Relaxed structures: SrCaW2O6

In SrCaW2O6, every O atom was replaced by S or Se. Each began in the structure of SrCaW2O6, and the atoms and the lattice relaxed within its symmetry.

SrCaW2O6 (P4/mmm), unstable to distortion according to a learned potential, relaxed in PBEsol (Quantum ESPRESSO):
{"group": "P4/mmm", "cell": {"a": 3.951, "c": 7.9}, "sites": [["Ca", "1d", 0.5, 0.5, 0.5], ["O", "1a", 0, 0, 0], ["O", "1b", 0, 0, 0.5], ["O", "4i", 0, 0.5, 0.2538], ["Sr", "1c", 0.5, 0.5, 0], ["W", "2g", 0, 0, 0.2519]]}
